Na2MgCoF6 (R3)

Na2MgCoF6 was modelled from Li2MgCoF6 (R3) by replacing Li by Na.

How was it computed?
The geometry is from HSE06 (our DFT code, 420 eV cutoff) under symmetry constraints. Values from r2SCAN (our DFT code) follow a separate relaxation.

Computing times, on virtual CPUs of a shared Intel Xeon server
Method | k-points | One run
HSE06 (our DFT code) | 3×3×3 | 2.9 min on 1 CPU
r2SCAN (our DFT code) | 6×6×6 | 3.5 min on 1 CPU
CAM-B3LYP (our DFT code) | 3×3×3 | 2.6 min on 1 CPU
RPA@r2SCAN (VASP) | n/a | not given
PBEsol+DMFT (w2dynamics) | 8×8×8 | not given
One run is the wall time to compute the 10-atom cell from scratch, at fixed geometry with those k-points, plus any analysis of its bands, orbitals and charges, which differs between methods. Semilocal runs correct the energies, forces and stresses of HSE06 (our DFT code) and CAM-B3LYP (our DFT code) for a coarse k-mesh, and a single run's time leaves them out. The RPA's time for a cell covers about twenty starts of its program, on the primitive cell and several k-meshes, which count as one run. DMFT's k-points and times are for primitive cells, which can have fewer atoms, and one run covers its bands and all the iterations of its loop.

The HSE06 k-mesh is coarse, which can put its gap about 0.05 eV off. Bulk Na2MgCoF6 was computed with parallel spins. At its relaxed geometry under PBEsol, the lower of two antiparallel starts ends within 15 meV per magnetic atom, so the true order is left open.

Where are the atoms?
data_Na2MgCoF6
_symmetry_space_group_name_H-M 'R3'
_symmetry_Int_Tables_number 146
_cell_length_a 5.47
_cell_length_b 5.47
_cell_length_c 13.791
_cell_angle_alpha 90
_cell_angle_beta 90
_cell_angle_gamma 120
loop_
_atom_site_label
_atom_site_fract_x
_atom_site_fract_y
_atom_site_fract_z
Na1 0 0 0.9835
Na2 0 0 0.4815
F1 0.2604 0.3363 0.2833
F2 0.3185 0.0663 0.1182
Mg1 0 0 0.2071
Co1 0 0 0.7076

What is known of its stability?
At 0 K, PBEsol in our DFT code finds no imaginary vibration at the zone centre, though r2SCAN finds it unstable against strain. The RPA's numerical error is about 5 meV per atom in a crystal with a clear gap and 15 in one without (40 in a magnetic metal), or at times three times that, so it doesn't resolve smaller differences. Its formation energies count from magnetic elements whose own energies can be 0.1 to 0.2 eV per atom off. In RPA@r2SCAN (VASP), at the HSE06 geometry, this crystal's formation energy from the elements is −3.014 eV/atom.

What does the calculation predict?
Band gap (eV): HSE06 gives 5.20, r2SCAN gives 1.94
Formation energy (eV/atom): HSE06 gives −3.022, r2SCAN gives −3.020
Spin moment per atom (μB): HSE06 gives 0.30, r2SCAN gives 0.30
Volume per atom (Å³): HSE06 gives 11.91, r2SCAN gives 11.68

CAM-B3LYP typically makes a semiconductor's gap 2.5 eV too wide. The hybrid CAM-B3LYP in our DFT code disagrees on the band gap, giving 8.71 eV. PBEsol in our DFT code disagrees on the band gap, giving 0.47 eV. The Bethe-Salpeter method HSE06+BSE in the program VASP has no result, as its attraction between an electron and a hole came out nearly as large as the gap, or larger. Dynamical mean-field theory (PBEsol+DMFT in w2dynamics; U = 8.1 eV and J = 0.88 eV on Co d; a static U of 12 eV on F p) describes the paramagnet at 600 K. Such results depend on U and J. The paramagnet is an insulator, but the Monte Carlo doesn't settle the size of its gap. It has unscreened d moments of up to 2.9 μB.